Trigonal Al2Ga2NP3 from first principles

Al2Ga2NP3 was modelled from In2Ga2NP3 (R3m; itself made from InP by substitution) by replacing In by Al.

Method
Structure relaxed by PBEsol in the program VASP. Relaxed separately: the machine-learned potential SevenNet-0.

Computing times, on virtual CPUs of a shared server
Method | k-points | One run
PBEsol (VASP) | 11×11×11 | 2.1 min on 4 CPUs
r2SCAN+rVV10 (VASP) | 11×11×11 | 4.6 min on 6 CPUs
SevenNet-0 | n/a | under 1 s on 1 CPU
One run is the wall time to compute the 8-atom cell from scratch, at fixed geometry with those k-points, plus any analysis of its bands, orbitals and charges, which differs between methods.

The formation energy's elemental references include orthorhombic P.

Structure
The crystal is trigonal (R3m). Its primitive cell in extended XYZ format, in Å:
8
Lattice="-1.8513 3.2066 0 1.8513 3.2066 0 1.8513 -1.0689 -12.1677" pbc="T T T"
N 1.851 1.069 -8.336
P 1.851 3.207 -2.268
P 0 2.138 -5.505
P 1.851 3.207 -11.208
Ga 1.851 1.069 -6.385
Ga 1.851 3.207 -8.861
Al 0 2.138 -12.08
Al 0 2.138 -3.153

Al has 4 P at 2.31 to 2.36 Å.

Stability
At 0 K, SevenNet-0 finds no imaginary vibration in a supercell of 32 atoms.

Properties
Property | PBEsol | SevenNet-0
Formation energy (eV/atom) | −0.354 | −0.386
Volume per atom (Å³) | 18.06 | 18.81
Bulk modulus (GPa) | n/a | 86

It has no band gap in PBEsol.